IrCo4Ni2 (Cm)

The starting structure is that of Co (Fm-3m), with 2/7 of the Co replaced by Ni and 1/7 of the Co replaced by Ir in one ordered arrangement.

Method
VASP relaxed the cell in LDA, with PBE PAW potentials (Co, Ni, Ir), a 450 eV cutoff, Gaussian smearing of 0.1 eV. A copy was also relaxed with the machine-learned potential PET-OMat-S.

Computing times, on virtual CPUs of a shared server
Method | k-points | One run
LDA (VASP) | 15×15×5 | 4.3 min on 16 CPUs
PET-OMat-S | n/a | under 1 s on 1 CPU
One run is the wall time to compute the 7-atom cell from scratch, at fixed geometry with those k-points, plus any analysis of its bands, orbitals and charges, which differs between methods.

The density of states is a broadened average over interpolated bands, and can be 20% or more from the value at the Fermi level itself. Bulk IrCo4Ni2 was computed with parallel spins. At its relaxed geometry under LDA, one antiparallel start ends about 50 meV per magnetic atom higher, and no other order was tried. The k-mesh alone can make changes of about 3% in the density of states, so its trend here is hardly resolved.

Properties
Property | Method and value
Formation energy (eV/atom) | LDA gives 0.037, PET-OMat-S gives 0.029
Spin moment per atom (μB) | LDA gives 0.94
Volume per atom (Å³) | LDA gives 10.66, PET-OMat-S gives 11.46
Bulk modulus (GPa) | PET-OMat-S gives 182
Density of states at E_F (states/eV per atom) | LDA gives 1.37

It has no band gap in LDA, and the states at the Fermi level are mainly Co d and Ni d.

Stability
At 0 K, PET-OMat-S finds no imaginary vibration in a supercell of 28 atoms. In LDA it is unstable against its elements.

Structure
The crystal is monoclinic (Cm). Its primitive cell in POSCAR format:
IrCo4Ni2
1.0
-4.0901 -1.2534 0
-4.0901 1.2534 0
0.6632 0 -7.2767
Co Ni Ir
4 2 1
Direct
0.0007 0.0007 0.001
0.5728 0.5728 0.2775
0.2859 0.2859 0.1323
0.4284 0.4284 0.7246
0.1412 0.1412 0.5794
0.7134 0.7134 0.859
0.8576 0.8576 0.4263